Trigonal SnZn5Se5Te from first principles

This crystal was derived from SnGe5Se5Te (P3m1; itself made from GeSe by substitution) by replacing Ge by Zn.

VASP relaxed the cell in r2SCAN, with PBE PAW potentials (Zn, Se, Sn_d, Te), a 500 eV cutoff, Gaussian smearing of 0.1 eV. A copy was also relaxed with PBEsol (GPAW) and the machine-learned potential PET-MAD-S 1.6.

Computing times, on virtual CPUs of a shared Intel Xeon server
Method | k-points | One run
r2SCAN (VASP) | 10×10×2 | not given
r2SCAN (GPAW) | 10×10×2 | 30 min on 8 CPUs
PBEsol (GPAW) | 10×10×2 | 4.1 min on 6 CPUs
PET-MAD-S 1.6 | n/a | under 1 s on 1 CPU
One run is the wall time to compute the 12-atom cell from scratch, at fixed geometry with those k-points, plus any analysis of its bands, orbitals and charges, which differs between methods.

An atom moved by 1.4 Å as the cell relaxed, so its bonds may not be those that it was built with. The density of states is a broadened average over interpolated bands, and can be 20% or more from the value at the Fermi level itself.

data_SnZn5Se5Te
_symmetry_space_group_name_H-M 'P3m1'
_symmetry_Int_Tables_number 156
_cell_length_a 4.056
_cell_length_b 4.056
_cell_length_c 21.825
_cell_angle_alpha 90
_cell_angle_beta 90
_cell_angle_gamma 120
loop_
_atom_site_label
_atom_site_fract_x
_atom_site_fract_y
_atom_site_fract_z
Zn1 0 0 0.0175
Zn2 0.3333 0.6667 0.1069
Zn3 0.6667 0.3333 0.2647
Zn4 0 0 0.4146
Zn5 0.6667 0.3333 0.7947
Se1 0.6667 0.3333 0.1415
Se2 0 0 0.2916
Se3 0.3333 0.6667 0.4435
Se4 0.6667 0.3333 0.585
Se5 0 0 0.8151
Sn1 0.3333 0.6667 0.6512
Te1 0.3333 0.6667 0.9737

At 0 K, PET-MAD-S 1.6 finds a vibration that is very soft or unstable.

Method | Formation energy (eV/atom) | Volume per atom (Å³) | Density of states within 0.4 eV of E_F (states/eV per atom)
r2SCAN | −0.517 | 25.91 | 0.19
PBEsol | −0.383 | 23.90 | 0.16
PET-MAD-S 1.6 | −0.540 | 25.94 | n/a

It has no band gap in r2SCAN.